Relaxed structures: YOF

Biaxial strain was applied to YOF in the (0001) plane. Positive strain is tensile. Indices refer to the conventional cell of the ordered crystal (R-3m). The atoms and the rest of the lattice relaxed, so that the only stress is the imposed one.

YOF (R-3m), -2.4% biaxial strain in the (0001) plane, relaxed in PBEsol (GPAW):
{"group": "R-3m", "cell": {"a": 3.671, "c": 19.213}, "sites": [["F", "6c", 0, 0, 0.3693], ["O", "6c", 0, 0, 0.1228], ["Y", "6c", 0, 0, 0.2413]]}

YOF (R-3m), -1.2% biaxial strain in the (0001) plane, relaxed in PBEsol (GPAW):
{"group": "R-3m", "cell": {"a": 3.716, "c": 18.964}, "sites": [["F", "6c", 0, 0, 0.3695], ["O", "6c", 0, 0, 0.1221], ["Y", "6c", 0, 0, 0.2414]]}

YOF (R-3m), +1.2% biaxial strain in the (0001) plane, relaxed in PBEsol (GPAW):
{"group": "R-3m", "cell": {"a": 3.806, "c": 18.528}, "sites": [["F", "6c", 0, 0, 0.3703], ["O", "6c", 0, 0, 0.1209], ["Y", "6c", 0, 0, 0.2414]]}

YOF (R-3m), +2.4% biaxial strain in the (0001) plane, relaxed in PBEsol (GPAW):
{"group": "R-3m", "cell": {"a": 3.851, "c": 18.33}, "sites": [["F", "6c", 0, 0, 0.3707], ["O", "6c", 0, 0, 0.1204], ["Y", "6c", 0, 0, 0.2414]]}

YOF (R-3m), +2.4% biaxial strain in the (0001) plane, other dimensions held, relaxed in PBEsol (GPAW):
{"group": "R-3m", "cell": {"a": 3.851, "c": 18.739}, "sites": [["F", "6c", 0, 0, 0.3706], ["O", "6c", 0, 0, 0.1213], ["Y", "6c", 0, 0, 0.2409]]}
